Relaxed structures: PbBr2

Sheets with different numbers of (0001) layers were taken from layered PbBr2, stacked as in the bulk. Each sheet stands free in vacuum, and its atoms and in-plane lattice relaxed.

A sheet of PbBr2 (R-3m), 1 layer, relaxed in rVV10:
3
Lattice="4.4177 0 0 -2.2088 3.8258 0 0 0 16.3716" pbc="T T F"
Br 2.209 1.275 6.454
Pb 0 0 8.186
Br 0 2.551 9.917

A sheet of PbBr2 (R-3m), 2 layers, relaxed in rVV10:
6
Lattice="4.4356 0 0 -2.2178 3.8414 0 0 0 22.555" pbc="T T F"
Br 2.218 1.28 6.416
Pb 0 0 8.136
Br 0 2.561 9.848
Br 0 0 12.707
Pb 0 2.561 14.419
Br 2.218 1.28 16.139

A sheet of PbBr2 (R-3m), 3 layers, relaxed in rVV10:
9
Lattice="4.4472 0 0 -2.2236 3.8514 0 0 0 28.7385" pbc="T T F"
Br 2.224 1.284 6.408
Pb 0 0 8.12
Br 0 2.568 9.825
Br 0 0 12.666
Pb 0 2.568 14.369
Br 2.224 1.284 16.072
Br 0 2.568 18.914
Pb 2.224 1.284 20.619
Br 0 0 22.331

A sheet of PbBr2 (R-3m), 5 layers, relaxed in rVV10:
15
Lattice="4.4548 0 0 -2.2274 3.858 0 0 0 41.1054" pbc="T T F"
Br 2.227 1.286 6.384
Pb 0 0 8.091
Br 0 2.572 9.792
Br 0 0 12.629
Pb 0 2.572 14.327
Br 2.227 1.286 16.025
Br 0 2.572 18.855
Pb 2.227 1.286 20.553
Br 0 0 22.25
Br 2.227 1.286 25.08
Pb 0 0 26.778
Br 0 2.572 28.476
Br 0 0 31.314
Pb 0 2.572 33.014
Br 2.227 1.286 34.722
